Tetragonal SrCuGa3 from first principles

This crystal was built from SrCuGe3 (I4mm) by replacing Ge by Ga.

Method
We optimised the atoms and lattice with plane-wave r2SCAN in our DFT code, keeping the symmetry. For comparison we relaxed it with the hybrid HSE06 (our DFT code).

Computing times, on virtual CPUs of a shared AMD EPYC server
Method | k-points | One run
r2SCAN (our DFT code) | 8×8×8 | 43 s on 1 CPU
OFR2 (VASP) | 8×8×8 | not given
rSCAN (VASP) | 8×8×8 | not given
HSE06 (our DFT code) | 7×7×7 | 57 s on 4 CPUs
One run is the wall time to compute the 5-atom cell from scratch, at fixed geometry with those k-points, plus any analysis of its bands, orbitals and charges, which differs between methods.

The plasma energy is the unscreened one, from the bands' slopes on the Fermi surface, which was sampled on a fine grid of its own, and not on the k-mesh. It is not the plasmon's energy, which is shifted by transitions between bands. Among metals that have been measured, Drude fits to optical data mostly come within 10% of such values for simple and noble metals. They are up to about 40% lower for transition metals and their compounds, and lower still for strongly correlated ones. The mean over directions is a root mean square. The resistivity is only the part that phonons cause in a perfect, ordered crystal, by the Boltzmann equation with harmonic phonons and no thermal expansion. In tests, half of 74 compounds measured 1.1 to 2 times r2SCAN's value, or 1.2 to 2.1 times PBEsol's, in part from their defects. A quarter measured more, carbides often several times as much, and a few about a third less than was computed. The mean over directions is the inverse of the mean conductivity, and is near a polycrystal's value. HSE06 tends to make a metal's bands too wide and its moments too large, so a GGA is often nearer to measurement.

Properties
Formation energy (eV/atom): r2SCAN gives −0.428, HSE06 gives −0.393
Volume per atom (Å³): r2SCAN gives 19.61, HSE06 gives 20.01
Resistivity from phonons at 300 K (mean over directions), in μΩ cm: r2SCAN gives 12.9
Drude plasma energy (mean over directions), in eV: r2SCAN gives 6.24

It has no band gap in r2SCAN. It has none in HSE06 either.

Stability
At 0 K, r2SCAN finds no imaginary vibration in a supercell of 135 atoms.

Structure
data_SrCuGa3
_symmetry_space_group_name_H-M 'I4mm'
_symmetry_Int_Tables_number 107
_cell_length_a 4.288
_cell_length_b 4.288
_cell_length_c 10.665
_cell_angle_alpha 90
_cell_angle_beta 90
_cell_angle_gamma 90
loop_
_atom_site_label
_atom_site_fract_x
_atom_site_fract_y
_atom_site_fract_z
Cu1 0 0 0.6321
Ga1 0 0 0.4
Ga2 0 0.5 0.2516
Sr1 0 0 0.0069